KNa2CrO4 (I-42m)

The starting structure is a calculated one from the Alexandria database (agm004765011).

The geometry is from r2SCAN (our DFT code, 500 eV cutoff) under symmetry constraints. Values from PBEsol (our DFT code) and the machine-learned potential PET-OMat-S follow a separate relaxation.

Computing times, on virtual CPUs of a shared AMD EPYC server
Method | k-points | One run
r2SCAN (our DFT code) | 9×9×9 | 78 s on 2 CPUs
r2SCAN (VASP) | 9×9×9 | not given
PBEsol (our DFT code) | 9×9×9 | 81 s on 1 CPU
r2SCAN+rVV10 (our DFT code) | 9×9×9 | 80 s on 1 CPU
HISS (our DFT code) | 9×9×9 | 75 s on 16 CPUs
HSE06 (our DFT code) | 9×9×9 | 98 s on 16 CPUs
PET-OMat-S | n/a | under 1 s on 1 CPU
One run is the wall time to compute the 8-atom cell from scratch, at fixed geometry with those k-points, plus any analysis of its bands, orbitals and charges, which differs between methods.

r2SCAN often misses the gap of magnetic compounds like this one. Bulk KNa2CrO4 was computed with parallel spins. At its relaxed geometry under PBEsol, the lower of two antiparallel starts ends within 15 meV per magnetic atom, so the true order is left open. A review of the runs doubts the band gap from r2SCAN (our DFT code) and r2SCAN+rVV10 (our DFT code), as a threshold in the analysis may have set a very small gap to zero, or decided whether a gap counts as direct.

The crystal is tetragonal (I-42m). Its primitive cell in extended XYZ format, in Å:
8
Lattice="-2.8685 2.8685 3.5773 2.8685 -2.8685 3.5773 2.8685 2.8685 -3.5773" pbc="T T T"
O 1.01 1.01 2.649
O 1.01 -1.01 4.506
O 1.858 1.858 -0.928
O -1.01 1.01 4.506
Na 0 2.868 1.789
Na 2.868 0 1.789
K 0 0 0
Cr 0 0 3.577

At 0 K, PBEsol finds no imaginary vibration at the zone centre.

Formation energy (eV/atom): r2SCAN gives −2.011, PBEsol gives −1.877
Spin moment per atom (μB): r2SCAN gives 0.12, PBEsol gives 0.12
Volume per atom (Å³): r2SCAN gives 14.72, PBEsol gives 14.78, PET-OMat-S gives 15.67
Bulk modulus (GPa): PBEsol gives 44, PET-OMat-S gives 40

It has no band gap in r2SCAN, and the states at the Fermi level are mainly Cr d and O p. PBEsol+DMFT in the program w2dynamics has no result, as its self-consistent loop didn't settle.